Relaxed structures: CsRbO2

The Rb and Cs atoms of CsRbO2 were arranged in different patterns on the sites that they share. All patterns used one cell of 16 atoms with 8 of these sites, and the atoms and the lattice relaxed.

CsRbO2 (C2/c), relaxed in HSE06 (VASP):
{"group": "C2/c", "cell": {"a": 7.35, "b": 7.575, "c": 7.09, "beta": 94.88}, "sites": [["Cs", "4e", 0, 0.0956, 0.75], ["O", "8f", 0.2428, 0.1709, 0.4377], ["Rb", "4e", 0, 0.4113, 0.25]]}

CsRbO2 (C2/c), relaxed in LDA (SIESTA):
{"group": "C2/c", "cell": {"a": 7.075, "b": 7.269, "c": 6.823, "beta": 95.88}, "sites": [["Cs", "4e", 0, 0.0976, 0.75], ["O", "8f", 0.2375, 0.1687, 0.4341], ["Rb", "4e", 0, 0.4213, 0.25]]}

CsRbO2 (C2221), C2 order with 75% unlike pairs, relaxed in HSE06 (VASP):
{"group": "C222_1", "cell": {"a": 7.345, "b": 7.579, "c": 7.061}, "sites": [["Cs", "4b", 0, 0.1573, 0.25], ["O", "8c", 0.2334, 0.4211, 0.0627], ["Rb", "4b", 0, 0.3402, 0.75]]}

CsRbO2 (started in C2221), C2 order with 75% unlike pairs, relaxed in PBEsol (VASP):
{"group": "C2", "cell": {"a": 7.253, "b": 7.445, "c": 6.977, "beta": 90.01}, "sites": [["Cs", "2a", 0, 0.9085, 0], ["Cs", "2b", 0, 0.5916, 0.5], ["O", "4c", 0.2324, 0.3301, 0.6855], ["O", "4c", 0.2325, 0.1699, 0.8145], ["Rb", "2a", 0, 0.4132, 0], ["Rb", "2b", 0, 0.0868, 0.5]]}

CsRbO2 (C2221), C2 order with 75% unlike pairs, relaxed in r2SCAN (VASP):
{"group": "C222_1", "cell": {"a": 7.342, "b": 7.535, "c": 7.039}, "sites": [["Cs", "4b", 0, 0.3433, 0.75], ["O", "8c", 0.2319, 0.0806, 0.9362], ["Rb", "4b", 0, 0.1618, 0.25]]}

CsRbO2 (C2221), C2 order with 75% unlike pairs, relaxed in LDA (SIESTA):
{"group": "C222_1", "cell": {"a": 7.07, "b": 7.259, "c": 6.804}, "sites": [["Cs", "4b", 0, 0.1573, 0.25], ["O", "8c", 0.2322, 0.4185, 0.066], ["Rb", "4b", 0, 0.3333, 0.75]]}

CsRbO2 (C2), C2 order with 62% unlike pairs, relaxed in PBEsol (VASP):
{"group": "C2", "cell": {"a": 15.439, "b": 7.43, "c": 7.261, "beta": 115.32}, "sites": [["Cs", "2a", 0, 0.784, 0], ["Cs", "2b", 0, 0.7879, 0.5], ["Cs", "4c", 0.248, 0.9677, 0.2494], ["O", "4c", 0.0896, 0.0537, 0.8369], ["O", "4c", 0.0951, 0.5342, 0.3416], ["O", "4c", 0.1546, 0.2137, 0.8911], ["O", "4c", 0.1594, 0.695, 0.3941], ["Rb", "2a", 0, 0.2906, 0], ["Rb", "2b", 0, 0.2883, 0.5], ["Rb", "4c", 0.2488, 0.9602, 0.7542]]}

CsRbO2 (C2), C2 order with 62% unlike pairs, relaxed in r2SCAN (VASP):
{"group": "C2", "cell": {"a": 15.579, "b": 7.512, "c": 7.355, "beta": 115.34}, "sites": [["Cs", "2a", 0, 0.7813, 0], ["Cs", "2b", 0, 0.7871, 0.5], ["Cs", "4c", 0.2478, 0.9699, 0.2497], ["O", "4c", 0.0897, 0.0539, 0.8356], ["O", "4c", 0.0956, 0.5324, 0.3413], ["O", "4c", 0.154, 0.2151, 0.8916], ["O", "4c", 0.1591, 0.6946, 0.3939], ["Rb", "2a", 0, 0.2887, 0], ["Rb", "2b", 0, 0.2876, 0.5], ["Rb", "4c", 0.249, 0.9618, 0.7549]]}

CsRbO2 (C2), C2 order with 62% unlike pairs, relaxed in LDA (SIESTA):
{"group": "C2", "cell": {"a": 14.967, "b": 7.245, "c": 7.085, "beta": 114.77}, "sites": [["Cs", "2a", 0, 0.7815, 0], ["Cs", "2b", 0, 0.7909, 0.5], ["Cs", "4c", 0.2472, 0.9708, 0.2489], ["O", "4c", 0.0886, 0.0529, 0.8386], ["O", "4c", 0.0947, 0.5323, 0.3434], ["O", "4c", 0.1554, 0.2152, 0.8898], ["O", "4c", 0.1602, 0.6961, 0.3932], ["Rb", "2a", 0, 0.2949, 0], ["Rb", "2b", 0, 0.288, 0.5], ["Rb", "4c", 0.248, 0.9549, 0.7536]]}

CsRbO2 (Aem2), C2 order with 50% unlike pairs, relaxed in HSE06 (VASP):
{"group": "Aem2", "cell": {"a": 7.041, "b": 7.355, "c": 7.576}, "sites": [["Cs", "4b", 0.5, 0, 0.0891], ["O", "4c", 0.1716, 0.25, 0.6713], ["O", "4c", 0.2989, 0.25, 0.8281], ["Rb", "4a", 0, 0, 0.4114]]}

CsRbO2 (started in Aem2), C2 order with 50% unlike pairs, relaxed in PBEsol (VASP):
{"group": "C2", "cell": {"a": 7.26, "b": 7.432, "c": 6.958, "beta": 90.01}, "sites": [["Cs", "2b", 0, 0.087, 0.5], ["Cs", "2b", 0, 0.587, 0.5], ["O", "4c", 0.25, 0.8296, 0.3003], ["O", "4c", 0.25, 0.6699, 0.1697], ["Rb", "2a", 0, 0.4135, 0], ["Rb", "2a", 0, 0.9135, 0]]}

CsRbO2 (started in Aem2), C2 order with 50% unlike pairs, relaxed in r2SCAN (VASP):
{"group": "C2", "cell": {"a": 7.356, "b": 7.532, "c": 7.002, "beta": 90.02}, "sites": [["Cs", "2b", 0, 0.0882, 0.5], ["Cs", "2b", 0, 0.5882, 0.5], ["O", "4c", 0.2499, 0.3298, 0.7013], ["O", "4c", 0.25, 0.6696, 0.1686], ["Rb", "2a", 0, 0.4124, 0], ["Rb", "2a", 0, 0.9124, 0]]}

CsRbO2 (Aem2), C2 order with 50% unlike pairs, relaxed in LDA (SIESTA):
{"group": "Aem2", "cell": {"a": 6.771, "b": 7.091, "c": 7.246}, "sites": [["Cs", "4b", 0.5, 0, 0.0869], ["O", "4c", 0.1677, 0.25, 0.6678], ["O", "4c", 0.3014, 0.25, 0.8302], ["Rb", "4a", 0, 0, 0.4152]]}
